Relaxed structures: Sr4Bi2O

Films of Sr4Bi2O with (100) faces were cut to different thicknesses. Each has the bulk's composition, and bare surfaces. Indices refer to the conventional cell of the ordered crystal (I4mm). The in-plane lattice was held at the bulk's, and all atoms relaxed.

The (100) surface of Sr4Bi2O (I4mm), 5.0 Å film, relaxed in r2SCAN (VASP):
14
Lattice="17.6754 0 0 0 5.0224 0 0 0 15.4856" pbc="T T F"
Sr 1.992 2.511 5.416
Sr 6.658 0 5.761
O 7.054 2.511 6.125
Bi 16.597 2.511 6.453
Bi 3.501 0 6.801
Sr 9.101 2.511 7.337
Sr 14.401 0 7.399
Sr 0.264 0 8.149
Sr 5.563 2.511 8.087
Bi 12.339 2.511 8.684
Bi 7.759 0 9.032
O 15.891 0 9.36
Sr 15.496 2.511 9.725
Sr 10.83 0 10.07

The (100) surface of Sr4Bi2O (I4mm), 5.0 Å film, relaxed in PBEsol (VASP):
14
Lattice="17.5126 0 0 0 4.9711 0 0 0 15.4856" pbc="T T F"
Sr 1.993 2.486 5.466
Sr 6.577 0 5.785
O 6.967 2.486 6.15
Bi 16.455 2.486 6.474
Bi 3.47 0 6.869
Sr 9.022 2.486 7.302
Sr 14.276 0 7.373
Sr 5.519 2.486 8.113
Sr 0.265 0 8.184
Bi 12.226 2.486 8.617
Bi 7.698 0 9.011
O 15.724 0 9.336
Sr 15.333 2.486 9.701
Sr 10.749 0 10.019

The (100) surface of Sr4Bi2O (I4mm), 7.5 Å film, relaxed in r2SCAN (VASP):
21
Lattice="17.6754 0 0 0 5.0224 0 0 0 17.9712" pbc="T T F"
Sr 14.675 0 6.231
Sr 6.138 0 6.354
Bi 12.314 2.511 6.496
Bi 17.037 2.511 6.499
O 6.6 2.511 6.554
Sr 2.465 2.511 6.833
Sr 9.057 2.511 6.8
Bi 3.574 0 8.986
Bi 8.419 0 8.986
Sr 12.02 0 8.986
O 14.701 0 8.986
Sr 17.273 0 8.986
Sr 6.043 2.511 8.986
Sr 14.662 2.511 8.986
Sr 2.465 2.511 11.138
Sr 9.057 2.511 11.172
O 6.6 2.511 11.417
Bi 12.314 2.511 11.475
Bi 17.037 2.511 11.472
Sr 6.138 0 11.617
Sr 14.675 0 11.74

The (100) surface of Sr4Bi2O (I4mm), 7.5 Å film, relaxed in PBEsol (VASP):
21
Lattice="17.5126 0 0 0 4.9711 0 0 0 17.9712" pbc="T T F"
Sr 14.545 0 6.29
Sr 6.067 0 6.359
Bi 16.885 2.486 6.514
O 6.53 2.486 6.573
Bi 12.201 2.486 6.559
Sr 2.47 2.486 6.849
Sr 8.947 2.486 6.808
Bi 3.534 0 8.986
Bi 8.327 0 8.986
Sr 11.895 0 8.986
O 14.582 0 8.986
Sr 17.148 0 8.986
Sr 5.973 2.486 8.986
Sr 14.55 2.486 8.986
Sr 2.47 2.486 11.122
Sr 8.947 2.486 11.163
O 6.53 2.486 11.398
Bi 12.201 2.486 11.412
Bi 16.885 2.486 11.457
Sr 6.067 0 11.612
Sr 14.545 0 11.681

The (100) surface of Sr4Bi2O (I4mm), 9.9 Å film, relaxed in r2SCAN (VASP):
28
Lattice="17.6754 0 0 0 5.0224 0 0 0 20.4567" pbc="T T F"
Sr 14.614 0 6.231
Sr 6.257 0 6.346
O 6.676 2.511 6.476
Bi 16.997 2.511 6.512
Sr 2.455 2.511 6.712
Bi 12.298 2.511 6.666
Sr 9.069 2.511 6.954
Bi 3.561 0 8.572
Sr 17.502 0 8.834
Sr 5.964 2.511 8.903
Sr 14.709 2.511 8.938
Sr 11.947 0 8.969
Bi 8.41 0 9.073
O 14.661 0 9.06
O 5.823 2.511 11.396
Bi 17.247 2.511 11.384
Sr 5.871 0 11.519
Sr 3.11 2.511 11.488
Sr 14.802 0 11.554
Sr 8.664 2.511 11.623
Bi 12.399 2.511 11.885
Sr 0.232 0 13.502
Sr 11.293 0 13.745
Bi 3.461 0 13.79
Bi 8.159 0 13.945
O 15.513 0 13.98
Sr 15.095 2.511 14.111
Sr 5.777 2.511 14.225

The (100) surface of Sr4Bi2O (I4mm), 9.9 Å film, relaxed in PBEsol (VASP):
28
Lattice="17.5126 0 0 0 4.9711 0 0 0 20.4567" pbc="T T F"
Sr 14.489 0 6.293
Sr 6.173 0 6.397
O 6.596 2.486 6.528
Bi 16.858 2.486 6.545
Bi 12.183 2.486 6.694
Sr 2.46 2.486 6.77
Sr 8.971 2.486 6.977
Bi 3.52 0 8.649
Sr 17.346 0 8.851
Sr 5.91 2.486 8.937
Sr 14.575 2.486 8.94
Sr 11.83 0 8.983
O 14.55 0 9.035
Bi 8.327 0 9.092
O 5.793 2.486 11.422
Bi 17.083 2.486 11.365
Sr 5.819 0 11.517
Sr 14.666 0 11.52
Sr 3.073 2.486 11.474
Sr 8.589 2.486 11.605
Bi 12.276 2.486 11.807
Sr 0.214 0 13.48
Sr 11.216 0 13.686
Bi 3.427 0 13.763
Bi 8.102 0 13.912
O 15.353 0 13.929
Sr 14.929 2.486 14.06
Sr 5.732 2.486 14.164

The (100) surface of Sr4Bi2O (I4mm), 12.4 Å film, relaxed in r2SCAN (VASP):
35
Lattice="17.6754 0 0 0 5.0224 0 0 0 22.9423" pbc="T T F"
Sr 14.683 0 6.142
Sr 6.206 0 6.375
Bi 17.052 2.511 6.414
Bi 12.297 2.511 6.488
O 6.642 2.511 6.566
Sr 2.474 2.511 6.739
Sr 9.064 2.511 6.965
Bi 3.52 0 8.726
Sr 14.742 2.511 8.848
Sr 12.021 0 8.906
O 14.78 0 8.903
Sr 17.451 0 8.865
Sr 5.927 2.511 8.952
Bi 8.38 0 9.14
Sr 5.82 0 11.471
Sr 14.805 0 11.471
Sr 2.941 2.511 11.471
O 5.476 2.511 11.471
Sr 9.199 2.511 11.471
Bi 12.431 2.511 11.471
Bi 17.236 2.511 11.471
Bi 8.38 0 13.802
Sr 12.021 0 14.036
O 14.78 0 14.04
Sr 5.927 2.511 13.99
Sr 17.451 0 14.078
Sr 14.742 2.511 14.094
Bi 3.52 0 14.216
Sr 9.064 2.511 15.977
Sr 2.474 2.511 16.203
O 6.642 2.511 16.376
Bi 12.297 2.511 16.455
Bi 17.052 2.511 16.528
Sr 6.206 0 16.567
Sr 14.683 0 16.8

The (100) surface of Sr4Bi2O (I4mm), 12.4 Å film, relaxed in PBEsol (VASP):
35
Lattice="17.5126 0 0 0 4.9711 0 0 0 22.9423" pbc="T T F"
Sr 14.548 0 6.217
Sr 6.146 0 6.427
Bi 12.193 2.486 6.535
Bi 16.895 2.486 6.461
O 6.585 2.486 6.612
Sr 2.461 2.486 6.792
Sr 8.98 2.486 7.004
Bi 3.483 0 8.767
Sr 11.904 0 8.932
O 14.645 0 8.92
Sr 17.295 0 8.895
Sr 14.607 2.486 8.88
Sr 5.871 2.486 8.978
Bi 8.303 0 9.167
Sr 5.762 0 11.471
Sr 14.665 0 11.471
Sr 2.918 2.486 11.471
O 5.427 2.486 11.471
Sr 9.099 2.486 11.471
Bi 12.31 2.486 11.471
Bi 17.074 2.486 11.471
Bi 8.303 0 13.775
Sr 11.904 0 14.01
O 14.645 0 14.022
Sr 17.295 0 14.047
Sr 5.871 2.486 13.965
Sr 14.607 2.486 14.062
Bi 3.483 0 14.175
Sr 8.98 2.486 15.939
Sr 2.461 2.486 16.15
O 6.585 2.486 16.331
Bi 12.193 2.486 16.407
Sr 6.146 0 16.515
Bi 16.895 2.486 16.481
Sr 14.548 0 16.725
